Relaxed structures: La3FeGa3Ge2

Films of La3FeGa3Ge2 with (10-10) faces were cut to different thicknesses. Each has the bulk's composition, and bare surfaces. Indices refer to the conventional cell of the ordered crystal (P-62m). The in-plane lattice was held at the bulk's, and all atoms relaxed.

La3FeGa3Ge2 (P-62m), relaxed in PBEsol:
{"group": "P-62m", "cell": {"a": 7.12, "c": 4.322}, "sites": [["Fe", "1a", 0, 0, 0], ["Ga", "3g", 0, 0.7794, 0.5], ["Ge", "2d", "1/3", "2/3", 0.5], ["La", "3f", 0, 0.3926, 0]]}

La3FeGa3Ge2 (P-62m), relaxed in r2SCAN+rVV10:
{"group": "P-62m", "cell": {"a": 7.205, "c": 4.34}, "sites": [["Fe", "1a", 0, 0, 0], ["Ga", "3g", 0, 0.7826, 0.5], ["Ge", "2d", "1/3", "2/3", 0.5], ["La", "3f", 0, 0.3929, 0]]}

The (10-10) surface of La3FeGa3Ge2 (P-62m), 6.2 Å film, relaxed in r2SCAN:
9
Lattice="4.3486 0 0 0 7.2501 0 0 0 17.8417" pbc="T T F"
La 0 2.362 6.499
Ge 2.174 0.198 6.828
Ga 2.174 4.305 7.669
Ga 2.174 1.782 8.921
Fe 0 3.344 8.921
La 0 6.519 8.921
Ga 2.174 4.305 10.172
Ge 2.174 0.198 11.014
La 0 2.362 11.343

The (10-10) surface of La3FeGa3Ge2 (P-62m), 6.2 Å film, relaxed in PBEsol:
9
Lattice="4.3226 0 0 0 7.1196 0 0 0 17.8417" pbc="T T F"
La 0 2.355 6.562
Ge 2.161 0.094 6.844
Ga 2.161 4.316 7.658
Ga 2.161 1.766 8.921
Fe 0 3.195 8.921
La 0 6.427 8.921
Ga 2.161 4.316 10.184
Ge 2.161 0.094 10.998
La 0 2.355 11.279

The (10-10) surface of La3FeGa3Ge2 (P-62m), 6.2 Å film, relaxed in r2SCAN+rVV10:
9
Lattice="4.3402 0 0 0 7.2048 0 0 0 17.8417" pbc="T T F"
La 0 2.362 6.514
Ge 2.17 0.159 6.834
Ga 2.17 4.312 7.668
Ga 2.17 1.777 8.921
Fe 0 3.291 8.921
La 0 6.483 8.921
Ga 2.17 4.312 10.174
Ge 2.17 0.159 11.008
La 0 2.362 11.328

The (10-10) surface of La3FeGa3Ge2 (P-62m), 12.3 Å film, relaxed in r2SCAN:
18
Lattice="4.3486 0 0 0 7.2501 0 0 0 24.0081" pbc="T T F"
La 0 2.395 6.556
Ge 2.174 0.329 6.799
Ga 2.174 4.123 7.985
La 0 6.436 8.723
Ga 2.174 1.769 8.913
Fe 0 3.45 9.322
Ga 2.174 4.545 10.494
Ge 2.174 0.029 10.898
La 0 2.298 11.305
La 0 5.923 12.703
Ge 2.174 3.655 13.11
Ga 2.174 0.92 13.514
Fe 0 7.075 14.686
Ga 2.174 5.394 15.095
La 0 2.811 15.286
Ga 2.174 0.498 16.023
Ge 2.174 3.954 17.209
La 0 6.02 17.452

The (10-10) surface of La3FeGa3Ge2 (P-62m), 12.3 Å film, relaxed in PBEsol:
18
Lattice="4.3226 0 0 0 7.1196 0 0 0 24.0081" pbc="T T F"
La 0 2.297 6.637
Ge 2.161 0.181 6.894
Ga 2.161 4.192 7.864
La 0 6.365 8.848
Ga 2.161 1.811 8.951
Fe 0 3.358 9.279
Ga 2.161 4.422 10.441
Ge 2.161 0.041 10.949
La 0 2.251 11.335
La 0 5.811 12.673
Ge 2.161 3.601 13.059
Ga 2.161 0.863 13.568
Fe 0 6.918 14.729
Ga 2.161 5.371 15.057
La 0 2.806 15.161
Ga 2.161 0.632 16.144
Ge 2.161 3.74 17.114
La 0 5.857 17.371

The (10-10) surface of La3FeGa3Ge2 (P-62m), 12.3 Å film, relaxed in r2SCAN+rVV10:
18
Lattice="4.3402 0 0 0 7.2048 0 0 0 24.0081" pbc="T T F"
La 0 2.37 6.573
Ge 2.17 0.29 6.827
Ga 2.17 4.126 7.967
La 0 6.408 8.758
Ga 2.17 1.776 8.926
Fe 0 3.423 9.321
Ga 2.17 4.51 10.488
Ge 2.17 0.032 10.914
La 0 2.281 11.314
La 0 5.884 12.694
Ge 2.17 3.635 13.095
Ga 2.17 0.908 13.52
Fe 0 7.026 14.688
Ga 2.17 5.378 15.082
La 0 2.805 15.25
Ga 2.17 0.524 16.041
Ge 2.17 3.892 17.181
La 0 5.973 17.435

The (10-10) surface of La3FeGa3Ge2 (P-62m), 18.5 Å film, relaxed in r2SCAN:
27
Lattice="4.3486 0 0 0 7.2501 0 0 0 30.1746" pbc="T T F"
La 0 2.366 6.481
Ge 2.174 0.311 6.705
Ga 2.174 4.031 7.958
La 0 6.369 8.602
Ga 2.174 1.682 8.855
Fe 0 3.4 9.287
Ga 2.174 4.514 10.435
Ge 2.174 7.225 10.833
La 0 2.232 11.245
La 0 5.923 12.609
Ge 2.174 3.714 13.014
Ga 2.174 0.895 13.711
Fe 0 0.137 15.087
La 0 2.942 15.087
Ga 2.174 5.848 15.087
Ga 2.174 0.895 16.463
Ge 2.174 3.714 17.161
La 0 5.923 17.566
La 0 2.232 18.929
Ge 2.174 7.225 19.341
Ga 2.174 4.514 19.739
Fe 0 3.4 20.887
Ga 2.174 1.682 21.32
La 0 6.369 21.573
Ga 2.174 4.031 22.217
Ge 2.174 0.311 23.47
La 0 2.366 23.694

The (10-10) surface of La3FeGa3Ge2 (P-62m), 18.5 Å film, relaxed in PBEsol:
27
Lattice="4.3226 0 0 0 7.1196 0 0 0 30.1746" pbc="T T F"
La 0 2.27 6.632
Ge 2.161 0.161 6.886
Ga 2.161 4.133 7.863
La 0 6.318 8.814
Ga 2.161 1.757 8.96
Fe 0 3.342 9.304
Ga 2.161 4.392 10.43
Ge 2.161 0.005 10.953
La 0 2.199 11.335
La 0 5.792 12.65
Ge 2.161 3.626 13.051
Ga 2.161 0.86 13.702
Fe 0 0.07 15.087
La 0 2.862 15.087
Ga 2.161 5.675 15.087
Ga 2.161 0.86 16.472
Ge 2.161 3.626 17.124
La 0 5.792 17.524
La 0 2.199 18.84
Ge 2.161 0.005 19.221
Ga 2.161 4.392 19.745
Fe 0 3.342 20.871
Ga 2.161 1.757 21.214
La 0 6.318 21.36
Ga 2.161 4.133 22.312
Ge 2.161 0.161 23.289
La 0 2.27 23.543

The (10-10) surface of La3FeGa3Ge2 (P-62m), 18.5 Å film, relaxed in r2SCAN+rVV10:
27
Lattice="4.3402 0 0 0 7.2048 0 0 0 30.1746" pbc="T T F"
La 0 2.345 6.516
Ge 2.17 0.279 6.755
Ga 2.17 4.037 7.955
La 0 6.344 8.659
Ga 2.17 1.692 8.888
Fe 0 3.379 9.305
Ga 2.17 4.479 10.445
Ge 2.17 7.186 10.868
La 0 2.217 11.274
La 0 5.879 12.622
Ge 2.17 3.684 13.026
Ga 2.17 0.886 13.709
Fe 0 0.127 15.087
La 0 2.92 15.087
Ga 2.17 5.8 15.087
Ga 2.17 0.886 16.466
Ge 2.17 3.684 17.149
La 0 5.879 17.552
La 0 2.217 18.9
Ge 2.17 7.186 19.307
Ga 2.17 4.479 19.73
Fe 0 3.379 20.87
Ga 2.17 1.692 21.286
La 0 6.344 21.516
Ga 2.17 4.037 22.22
Ge 2.17 0.279 23.42
La 0 2.345 23.659
